Relaxed structures: TiNbAl6

Films of TiNbAl6 with (010) faces were cut to different thicknesses. Each has the bulk's composition, and bare surfaces. Indices refer to the conventional cell of the ordered crystal (C2/m). On the tetragonal axes of the simpler crystal in which Ti and Nb aren't told apart, (010) is of the type {100}. The in-plane lattice was held at the bulk's, and all atoms relaxed.

The (010) surface of TiNbAl6 (C2/m), 3.8 Å film, relaxed in r2SCAN (VASP):
16
Lattice="9.3911 -0.0029 0 -3.1062 6.9899 0 0 0 14.9076" pbc="T T F"
Al 1.938 0.913 6.403
Ti 3.142 3.494 6.386
Al 4.347 6.074 6.403
Nb 4.696 -0.001 6.533
Al -0.578 1.792 6.596
Al 5.789 2.628 6.634
Al 0.496 4.359 6.634
Al 6.863 5.195 6.596
Al 6.744 0.863 8.274
Al 3.72 1.701 8.312
Al 2.564 5.286 8.312
Al -0.459 6.124 8.274
Nb -1.553 3.495 8.374
Ti 0 0 8.522
Al 1.204 2.58 8.505
Al 5.08 4.407 8.505

The (010) surface of TiNbAl6 (C2/m), 3.8 Å film, relaxed in PBEsol (VASP):
16
Lattice="9.3841 0.0005 0 -3.1014 6.9792 0 0 0 14.9076" pbc="T T F"
Al 1.961 0.904 6.419
Ti 3.141 3.49 6.409
Al 4.322 6.076 6.419
Nb 4.692 0 6.553
Al -0.61 1.763 6.588
Al 5.802 2.619 6.597
Al 0.481 4.361 6.597
Al 6.892 5.217 6.588
Al 6.723 0.872 8.311
Al 3.751 1.727 8.319
Al 2.532 5.253 8.319
Al -0.441 6.108 8.311
Nb -1.551 3.49 8.355
Ti 0 0 8.499
Al 1.181 2.586 8.489
Al 5.102 4.394 8.489

The (010) surface of TiNbAl6 (C2/m), 5.7 Å film, relaxed in r2SCAN (VASP):
24
Lattice="9.3911 -0.0029 0 -3.1062 6.9899 0 0 0 16.8153" pbc="T T F"
Nb 4.696 -0.001 6.536
Al 2.011 0.841 6.467
Al -0.692 1.765 6.548
Al 5.836 2.558 6.487
Ti 3.142 3.494 6.486
Al 0.449 4.429 6.487
Al 6.977 5.222 6.548
Al 4.274 6.147 6.467
Ti 0 0 8.408
Al 6.653 0.879 8.408
Al 3.898 1.746 8.408
Al 1.206 2.641 8.408
Nb -1.553 3.495 8.408
Al 5.079 4.346 8.408
Al 2.387 5.241 8.408
Al -0.368 6.108 8.408
Nb 4.696 -0.001 10.279
Al 2.011 0.841 10.348
Al -0.692 1.765 10.267
Al 5.836 2.558 10.328
Ti 3.142 3.494 10.329
Al 0.449 4.429 10.328
Al 6.977 5.222 10.267
Al 4.274 6.147 10.348

The (010) surface of TiNbAl6 (C2/m), 5.7 Å film, relaxed in PBEsol (VASP):
24
Lattice="9.3841 0.0005 0 -3.1014 6.9792 0 0 0 16.8153" pbc="T T F"
Al 2.019 0.85 6.458
Al -0.71 1.751 6.547
Al 5.829 2.554 6.481
Ti 3.141 3.49 6.501
Al 0.454 4.425 6.481
Al 6.992 5.229 6.547
Al 4.264 6.13 6.458
Nb 4.692 0 6.563
Ti 0 0 8.408
Al 6.651 0.878 8.408
Al 3.894 1.754 8.408
Al 1.2 2.634 8.408
Nb -1.551 3.49 8.408
Al 5.083 4.346 8.408
Al 2.389 5.226 8.408
Al -0.368 6.102 8.408
Nb 4.692 0 10.253
Al -0.71 1.751 10.268
Al 5.829 2.554 10.334
Ti 3.141 3.49 10.314
Al 0.454 4.425 10.334
Al 6.992 5.229 10.268
Al 2.019 0.85 10.357
Al 4.264 6.13 10.357

The (010) surface of TiNbAl6 (C2/m), 7.6 Å film, relaxed in r2SCAN (VASP):
32
Lattice="9.3911 -0.0029 0 -3.1062 6.9899 0 0 0 18.7229" pbc="T T F"
Al 2.007 0.838 6.469
Al -0.675 1.768 6.518
Al 5.849 2.57 6.478
Ti 3.142 3.494 6.488
Al 0.436 4.417 6.478
Al 6.96 5.219 6.518
Al 4.278 6.149 6.469
Nb 4.696 -0.001 6.571
Ti 0 0 8.418
Al 6.666 0.885 8.383
Al 3.904 1.752 8.404
Al 1.185 2.631 8.378
Nb -1.553 3.495 8.409
Al 5.1 4.356 8.378
Al 2.381 5.235 8.404
Al -0.381 6.102 8.383
Nb 4.696 -0.001 10.314
Al 1.958 0.863 10.345
Al -0.762 1.742 10.319
Al 5.868 2.605 10.34
Ti 3.142 3.494 10.305
Al 0.417 4.382 10.34
Al 7.047 5.245 10.319
Al 4.327 6.124 10.345
Ti 0 0 12.235
Al 6.685 0.92 12.245
Al 3.817 1.725 12.204
Nb -1.553 3.495 12.152
Al 2.467 5.262 12.204
Al -0.4 6.067 12.245
Al 1.136 2.655 12.254
Al 5.149 4.332 12.254

The (010) surface of TiNbAl6 (C2/m), 7.6 Å film, relaxed in PBEsol (VASP):
32
Lattice="9.3841 0.0005 0 -3.1014 6.9792 0 0 0 18.7229" pbc="T T F"
Al 2.014 0.846 6.464
Al -0.704 1.754 6.517
Al 5.838 2.566 6.473
Ti 3.141 3.49 6.514
Al 0.444 4.414 6.473
Al 6.986 5.225 6.517
Al 4.269 6.134 6.464
Nb 4.692 0 6.594
Ti 0 0 8.413
Al 6.66 0.884 8.387
Al 3.901 1.756 8.413
Al 1.181 2.624 8.375
Nb -1.551 3.49 8.413
Al 5.102 4.356 8.375
Al 2.382 5.223 8.413
Al -0.378 6.096 8.387
Nb 4.692 0 10.31
Al 1.96 0.866 10.348
Al -0.76 1.733 10.309
Al 5.865 2.606 10.336
Ti 3.141 3.49 10.31
Al 0.418 4.373 10.336
Al 7.042 5.246 10.309
Al 4.322 6.113 10.348
Nb -1.551 3.49 12.129
Ti 0 0 12.209
Al 6.687 0.925 12.25
Al 3.845 1.736 12.206
Al 2.438 5.244 12.206
Al -0.404 6.055 12.25
Al 1.127 2.644 12.259
Al 5.155 4.336 12.259

The (010) surface of TiNbAl6 (C2/m), 9.5 Å film, relaxed in r2SCAN (VASP):
40
Lattice="9.3911 -0.0029 0 -3.1062 6.9899 0 0 0 20.6305" pbc="T T F"
Al 2.007 0.834 6.454
Al -0.681 1.777 6.527
Al 5.85 2.565 6.46
Ti 3.142 3.494 6.464
Al 0.435 4.422 6.46
Al 6.966 5.21 6.527
Al 4.278 6.153 6.454
Nb 4.696 -0.001 6.552
Ti 0 0 8.415
Al 6.652 0.878 8.376
Al 3.905 1.756 8.382
Al 1.19 2.632 8.368
Nb -1.553 3.495 8.426
Al 5.095 4.355 8.368
Al 2.38 5.231 8.382
Al -0.367 6.109 8.376
Nb 4.696 -0.001 10.315
Al 1.964 0.864 10.315
Al -0.766 1.739 10.315
Al 5.867 2.608 10.315
Ti 3.142 3.494 10.315
Al 0.418 4.379 10.315
Al 7.051 5.248 10.315
Al 4.321 6.123 10.315
Ti 0 0 12.215
Al 3.905 1.756 12.249
Nb -1.553 3.495 12.205
Al 2.38 5.231 12.249
Al 6.652 0.878 12.254
Al 1.19 2.632 12.262
Al 5.095 4.355 12.262
Al -0.367 6.109 12.254
Nb 4.696 -0.001 14.078
Al -0.681 1.777 14.104
Al 6.966 5.21 14.104
Al 2.007 0.834 14.176
Al 5.85 2.565 14.17
Ti 3.142 3.494 14.167
Al 0.435 4.422 14.17
Al 4.278 6.153 14.176

The (010) surface of TiNbAl6 (C2/m), 9.5 Å film, relaxed in PBEsol (VASP):
40
Lattice="9.3841 0.0005 0 -3.1014 6.9792 0 0 0 20.6305" pbc="T T F"
Al 2.015 0.842 6.45
Al 4.268 6.138 6.45
Al -0.703 1.764 6.526
Al 5.84 2.559 6.455
Ti 3.141 3.49 6.492
Al 0.443 4.421 6.455
Al 6.986 5.216 6.526
Nb 4.692 0 6.579
Ti 0 0 8.419
Al 6.649 0.879 8.382
Al 3.903 1.759 8.393
Al 1.184 2.625 8.367
Nb -1.551 3.49 8.431
Al 5.098 4.354 8.367
Al 2.38 5.22 8.393
Al -0.366 6.1 8.382
Nb 4.692 0 10.315
Al 1.961 0.868 10.315
Al -0.766 1.734 10.315
Al 5.864 2.611 10.315
Ti 3.141 3.49 10.315
Al 0.419 4.368 10.315
Al 7.049 5.246 10.315
Al 4.322 6.112 10.315
Ti 0 0 12.212
Al 6.649 0.879 12.249
Al 3.903 1.759 12.238
Nb -1.551 3.49 12.199
Al 2.38 5.22 12.238
Al -0.366 6.1 12.249
Al 1.184 2.625 12.264
Al 5.098 4.354 12.264
Nb 4.692 0 14.051
Al -0.703 1.764 14.104
Ti 3.141 3.49 14.139
Al 6.986 5.216 14.104
Al 2.015 0.842 14.181
Al 5.84 2.559 14.175
Al 0.443 4.421 14.175
Al 4.268 6.138 14.181
